Relaxed structures: CsCuAs

Films of CsCuAs with (010) faces were cut to different thicknesses. Each has the bulk's composition, and bare surfaces. Indices refer to the conventional cell of the ordered crystal (C2/m). The in-plane lattice was held at the bulk's, and all atoms relaxed.

CsCuAs (C2/m), relaxed in PBEsol (our DFT code):
{"group": "C2/m", "cell": {"a": 13.814, "b": 4.135, "c": 6.626, "beta": 108.14}, "sites": [["As", "4i", 0.1352, 0.5, 0.807], ["Cs", "4i", 0.0959, 0, 0.3043], ["Cu", "4i", 0.2099, 0, 0.9037]]}

CsCuAs (C2/m), relaxed in LDA (SIESTA):
{"group": "C2/m", "cell": {"a": 13.443, "b": 4.093, "c": 6.449, "beta": 108.76}, "sites": [["As", "4i", 0.1289, 0.5, 0.7934], ["Cs", "4i", 0.0985, 0, 0.3005], ["Cu", "4i", 0.2115, 0, 0.8986]]}

The (010) surface of CsCuAs (C2/m), 4.1 Å film, relaxed in r2SCAN (our DFT code):
12
Lattice="13.6107 -0.0102 0 -1.1862 6.6471 0 0 0 15.0674" pbc="T T F"
Cs 8.412 1.339 6.074
Cs 4.013 5.298 6.074
Cu 3.009 1.739 6.365
Cu 9.415 4.898 6.365
As 5.06 2.112 7.405
As 7.365 4.525 7.405
As 1.152 1.207 7.662
As 11.272 5.43 7.662
Cu 3.203 1.579 8.703
Cu 9.221 5.057 8.703
Cs 11.411 1.97 8.994
Cs 1.013 4.667 8.994

The (010) surface of CsCuAs (C2/m), 4.1 Å film, relaxed in PBEsol (our DFT code):
12
Lattice="13.3273 -0.0105 0 -1.1617 6.5252 0 0 0 15.0674" pbc="T T F"
Cs 8.286 1.262 6.057
Cs 3.88 5.253 6.057
Cu 2.917 1.773 6.38
Cu 9.248 4.741 6.38
As 5.005 2.115 7.386
As 7.161 4.4 7.386
As 1.078 1.143 7.681
As 11.088 5.372 7.681
Cu 3.166 1.484 8.688
Cu 9 5.031 8.688
Cs 11.124 1.985 9.01
Cs 1.041 4.53 9.01

The (010) surface of CsCuAs (C2/m), 4.1 Å film, relaxed in LDA (SIESTA):
12
Lattice="12.9232 0.0531 0 -1.0956 6.3502 0 0 0 15.0674" pbc="T T F"
Cs 8.22 1.154 6.014
Cs 3.607 5.249 6.014
Cu 2.759 1.925 6.437
Cu 9.068 4.478 6.437
As 4.957 2.129 7.33
As 6.871 4.275 7.33
As 0.957 1.073 7.737
As 10.87 5.33 7.737
Cu 3.155 1.276 8.63
Cu 8.673 5.127 8.63
Cs 10.617 2.1 9.053
Cs 1.211 4.303 9.053

The (010) surface of CsCuAs (C2/m), 6.2 Å film, relaxed in r2SCAN (our DFT code):
18
Lattice="13.6107 -0.0102 0 -1.1862 6.6471 0 0 0 17.1347" pbc="T T F"
Cs 8.595 1.841 5.965
Cs 3.83 4.796 5.965
As 2.236 1.511 6.42
As 10.188 5.126 6.42
Cu 4.277 1.17 7.38
Cu 8.147 5.467 7.38
As 6.309 1.127 8.567
Cs 12.237 1.506 8.567
Cu 2.352 2.185 8.567
Cu 10.072 4.452 8.567
Cs 0.187 5.131 8.567
As 6.115 5.509 8.567
Cu 4.277 1.17 9.754
Cu 8.147 5.467 9.754
As 2.236 1.511 10.715
As 10.188 5.126 10.715
Cs 8.595 1.841 11.169
Cs 3.83 4.796 11.169

The (010) surface of CsCuAs (C2/m), 6.2 Å film, relaxed in PBEsol (our DFT code):
18
Lattice="13.3273 -0.0105 0 -1.1617 6.5252 0 0 0 17.1347" pbc="T T F"
Cs 8.449 1.807 6.003
Cs 3.716 4.708 6.003
As 2.145 1.506 6.385
As 10.02 5.009 6.385
Cu 4.166 1.165 7.383
Cu 8 5.35 7.383
As 6.192 1.129 8.567
Cs 11.958 1.476 8.567
Cu 2.221 2.098 8.567
Cu 9.945 4.417 8.567
Cs 0.208 5.039 8.567
As 5.974 5.385 8.567
Cu 4.166 1.165 9.752
Cu 8 5.35 9.752
As 2.145 1.506 10.75
As 10.02 5.009 10.75
Cs 8.449 1.807 11.132
Cs 3.716 4.708 11.132

The (010) surface of CsCuAs (C2/m), 6.2 Å film, relaxed in LDA (SIESTA):
18
Lattice="12.9232 0.0531 0 -1.0956 6.3502 0 0 0 17.1347" pbc="T T F"
Cs 8.351 1.704 5.986
Cs 3.477 4.699 5.986
As 2.062 1.526 6.338
As 9.766 4.877 6.338
Cu 4.101 1.313 7.39
Cu 7.726 5.09 7.39
As 6.143 1.222 8.567
Cs 11.57 1.497 8.567
Cu 2.093 2.01 8.567
Cu 9.734 4.393 8.567
Cs 0.258 4.907 8.567
As 5.685 5.182 8.567
Cu 4.101 1.313 9.745
Cu 7.726 5.09 9.745
As 2.062 1.526 10.797
As 9.766 4.877 10.797
Cs 8.351 1.704 11.149
Cs 3.477 4.699 11.149
